Relaxed structures: Pt3TeSe5

In Pt3TeSe5, every Pt atom was replaced by Pd or Sn. Each began in the structure of Pt3TeSe5, and the atoms and the lattice relaxed within its symmetry.

Pt3TeSe5 (R3), relaxed in rev-vdW-DF2 (CP2K):
{"group": "R3", "cell": {"a": 6.65, "c": 15.676}, "sites": [["Pt", "9b", 0.0008, 0.6612, 0.9988], ["Se", "3a", 0, 0, 0.4155], ["Se", "3a", 0, 0, 0.7478], ["Se", "9b", 0.007, 0.3386, 0.5826], ["Te", "3a", 0, 0, 0.0924]]}

Pd3TeSe5 (R3), relaxed in rVV10 (our DFT code):
{"group": "R3", "cell": {"a": 6.727, "c": 15.08}, "sites": [["Pd", "9b", 0.0014, 0.6609, 0.9989], ["Se", "3a", 0, 0, 0.4209], ["Se", "3a", 0, 0, 0.7527], ["Se", "9b", 0.0069, 0.3388, 0.5784], ["Te", "3a", 0, 0, 0.0943]]}

Pd3TeSe5 (R3), relaxed in rev-vdW-DF2 (CP2K):
{"group": "R3", "cell": {"a": 6.663, "c": 15.063}, "sites": [["Pd", "9b", 0.0016, 0.6603, 0.9987], ["Se", "3a", 0, 0, 0.4205], ["Se", "3a", 0, 0, 0.7522], ["Se", "9b", 0.0074, 0.339, 0.5787], ["Te", "3a", 0, 0, 0.0953]]}

Sn3TeSe5 (R3), relaxed in rev-vdW-DF2 (CP2K):
{"group": "R3", "cell": {"a": 6.919, "c": 18.151}, "sites": [["Se", "3a", 0, 0, 0.2465], ["Se", "3a", 0, 0, 0.5802], ["Se", "9b", 0.0008, 0.3365, 0.7564], ["Sn", "9b", 0.0075, 0.6737, 0.3344], ["Te", "3a", 0, 0, 0.901]]}

Sn3TeSe5 (R3), held on the lattice of Pt3TeSe5, relaxed in r2SCAN+D3(BJ) (our DFT code):
{"group": "R3", "cell": {"a": 6.556, "c": 15.635}, "sites": [["Se", "3a", 0, 0, 0.4297], ["Se", "3a", 0, 0, 0.7628], ["Se", "9b", 0.0073, 0.3357, 0.5681], ["Sn", "9b", 0.0015, 0.6581, 0.9988], ["Te", "3a", 0, 0, 0.107]]}

Sn3TeSe5 (R3), held on the lattice of Pt3TeSe5, relaxed in rVV10 (our DFT code):
{"group": "R3", "cell": {"a": 6.717, "c": 15.617}, "sites": [["Se", "3a", 0, 0, 0.4334], ["Se", "3a", 0, 0, 0.7667], ["Se", "9b", 0.0069, 0.336, 0.5648], ["Sn", "9b", 0.0018, 0.6561, 0.9989], ["Te", "3a", 0, 0, 0.1089]]}

Sn3TeSe5 (R3), held on the lattice of Pt3TeSe5, relaxed in rev-vdW-DF2 (CP2K):
{"group": "R3", "cell": {"a": 6.65, "c": 15.678}, "sites": [["Se", "3a", 0, 0, 0.4344], ["Se", "3a", 0, 0, 0.7673], ["Se", "9b", 0.0074, 0.3361, 0.5643], ["Sn", "9b", 0.0022, 0.6568, 0.999], ["Te", "3a", 0, 0, 0.1084]]}
